Relaxed structures: Al2AsSb

Biaxial strain was applied to Al2AsSb in the (100) plane. Positive strain is tensile. Indices refer to the conventional cell of the ordered crystal (Cm). On the cubic axes of the simpler crystal in which As and Sb aren't told apart, (100) is of the type {111}. The atoms and the rest of the lattice relaxed, so that the only stress is the imposed one.

Al2AsSb (Cm), relaxed in PBEsol (VASP):
{"group": "Cm", "cell": {"a": 21.777, "b": 4.193, "c": 7.253, "beta": 109.4}, "sites": [["Al", "2a", 0.0059, 0.5, 0.5035], ["Al", "2a", 0.0081, 0, 0.0099], ["Al", "2a", 0.1628, 0, 0.5108], ["Al", "2a", 0.1635, 0.5, 0.9836], ["Al", "2a", 0.325, 0, 0.9894], ["Al", "2a", 0.3338, 0.5, 0.5022], ["As", "2a", 0.0429, 0.5, 0.8732], ["As", "2a", 0.0432, 0, 0.3792], ["As", "2a", 0.2039, 0, 0.8721], ["Sb", "2a", 0.2056, 0.5, 0.3717], ["Sb", "2a", 0.3771, 0, 0.3715], ["Sb", "2a", 0.3775, 0.5, 0.8829]]}

Al2AsSb (Cm), -1.6% biaxial strain in the (100) plane, relaxed in PBEsol (VASP):
{"group": "Cm", "cell": {"a": 21.914, "b": 4.125, "c": 7.137, "beta": 108.96}, "sites": [["Al", "2a", 0.1668, 0, 0.4981], ["Al", "2a", 0.1758, 0.5, 0.0117], ["Al", "2a", 0.337, 0, 0.017], ["Al", "2a", 0.3379, 0.5, 0.4899], ["Al", "2a", 0.4923, 0.5, 0.9907], ["Al", "2a", 0.4945, 0, 0.497], ["As", "2a", 0.2956, 0.5, 0.1272], ["As", "2a", 0.4563, 0.5, 0.6204], ["As", "2a", 0.4565, 0, 0.1263], ["Sb", "2a", 0.1215, 0, 0.1156], ["Sb", "2a", 0.122, 0.5, 0.6283], ["Sb", "2a", 0.2935, 0, 0.6277]]}

Al2AsSb (Cm), -0.8% biaxial strain in the (100) plane, relaxed in PBEsol (VASP):
{"group": "Cm", "cell": {"a": 21.845, "b": 4.159, "c": 7.195, "beta": 109.18}, "sites": [["Al", "2a", 0.0057, 0.5, 0.5033], ["Al", "2a", 0.0078, 0, 0.0096], ["Al", "2a", 0.1624, 0, 0.5105], ["Al", "2a", 0.1632, 0.5, 0.9833], ["Al", "2a", 0.3246, 0, 0.9888], ["Al", "2a", 0.3335, 0.5, 0.502], ["As", "2a", 0.0432, 0.5, 0.8734], ["As", "2a", 0.0434, 0, 0.3794], ["As", "2a", 0.2041, 0, 0.8724], ["Sb", "2a", 0.206, 0.5, 0.372], ["Sb", "2a", 0.3776, 0, 0.3716], ["Sb", "2a", 0.378, 0.5, 0.8836]]}

Al2AsSb (Cm), +0.8% biaxial strain in the (100) plane, relaxed in PBEsol (VASP):
{"group": "Cm", "cell": {"a": 21.712, "b": 4.226, "c": 7.311, "beta": 109.63}, "sites": [["Al", "2a", 0.0062, 0.5, 0.5038], ["Al", "2a", 0.0083, 0, 0.0101], ["Al", "2a", 0.1632, 0, 0.5112], ["Al", "2a", 0.1638, 0.5, 0.984], ["Al", "2a", 0.3254, 0, 0.9899], ["Al", "2a", 0.3341, 0.5, 0.5023], ["As", "2a", 0.0426, 0.5, 0.8729], ["As", "2a", 0.0429, 0, 0.379], ["As", "2a", 0.2037, 0, 0.8718], ["Sb", "2a", 0.2052, 0.5, 0.3714], ["Sb", "2a", 0.3767, 0, 0.3714], ["Sb", "2a", 0.3771, 0.5, 0.8821]]}

Al2AsSb (Cm), +1.6% biaxial strain in the (100) plane, relaxed in PBEsol (VASP):
{"group": "Cm", "cell": {"a": 21.649, "b": 4.259, "c": 7.369, "beta": 109.85}, "sites": [["Al", "2a", 0.0064, 0.5, 0.5041], ["Al", "2a", 0.0085, 0, 0.0103], ["Al", "2a", 0.1635, 0, 0.5115], ["Al", "2a", 0.1641, 0.5, 0.9843], ["Al", "2a", 0.3258, 0, 0.9905], ["Al", "2a", 0.3344, 0.5, 0.5025], ["As", "2a", 0.0424, 0.5, 0.8727], ["As", "2a", 0.0427, 0, 0.3788], ["As", "2a", 0.2035, 0, 0.8715], ["Sb", "2a", 0.2048, 0.5, 0.3711], ["Sb", "2a", 0.3763, 0, 0.3713], ["Sb", "2a", 0.3768, 0.5, 0.8814]]}

Al2AsSb (Cm), +1.6% biaxial strain in the (100) plane, other dimensions held, relaxed in PBEsol (VASP):
{"group": "Cm", "cell": {"a": 21.817, "b": 4.259, "c": 7.369, "beta": 109.69}, "sites": [["Al", "2a", 0.0062, 0.5, 0.5039], ["Al", "2a", 0.0082, 0, 0.01], ["Al", "2a", 0.1633, 0, 0.5112], ["Al", "2a", 0.164, 0.5, 0.9842], ["Al", "2a", 0.3257, 0, 0.9904], ["Al", "2a", 0.3341, 0.5, 0.5021], ["As", "2a", 0.0427, 0.5, 0.873], ["As", "2a", 0.0429, 0, 0.3791], ["As", "2a", 0.2038, 0, 0.8716], ["Sb", "2a", 0.2051, 0.5, 0.3715], ["Sb", "2a", 0.3766, 0, 0.3716], ["Sb", "2a", 0.3769, 0.5, 0.8815]]}
